Tetragonal Al8As3N5 from first principles

This crystal was modelled from AlAs (F-43m) by replacing 62.5% of the As by N in an ordered pattern.

Our DFT code relaxed the cell in r2SCAN, with our DFT code's soft PAW datasets, plane waves to 500 eV, Gaussian smearing of 0.1 eV. A copy was also relaxed with PBEsol (our DFT code) and the machine-learned potential PET-OMat-S.

Computing times, on virtual CPUs of a shared AMD EPYC server
Method | k-points | One run
r2SCAN (our DFT code) | 5×5×5 | 51 s on 1 CPU
r2SCAN (VASP) | 5×5×5 | not given
PBEsol (our DFT code) | 5×5×5 | 24 s on 1 CPU
r2SCAN+rVV10 (VASP) | 5×5×5 | not given
HSE06 (our DFT code) | 5×5×5 | 74 s on 4 CPUs
PET-OMat-S | n/a | under 1 s on 1 CPU
One run is the wall time to compute the 16-atom cell from scratch, at fixed geometry with those k-points, plus any analysis of its bands, orbitals and charges, which differs between methods.

The density of states is a broadened average over interpolated bands, and can be 20% or more from the value at the Fermi level itself.

Tetragonal, I-4m2 (No. 119), with a = 6.792 Å, c = 9.893 Å
Al 8i (0.249, 0, 0.162), 8i (0, 0.217, 0.362)
N 2b (0, 0, 1/2), 8h (0.250, 0.250, 1/4)
As 4f (0, 1/2, 0.002), 2a (0, 0, 0)

Property | r2SCAN | PBEsol | PET-OMat-S
Formation energy (eV/atom) | −0.809 | −0.692 | −0.680
Volume per atom (Å³) | 14.26 | 14.24 | 14.66
Bulk modulus (GPa) | n/a | 123 | 117
Density of states within 0.4 eV of E_F (states/eV per atom) | 0.15 | 0.17 | n/a

It has no band gap in r2SCAN. It has none in HSE06 either.

At 0 K, PBEsol finds no imaginary vibration at the zone centre. Its r2SCAN energy of mixing from AlAs and AlN in the F-43m structure is +435 meV/atom.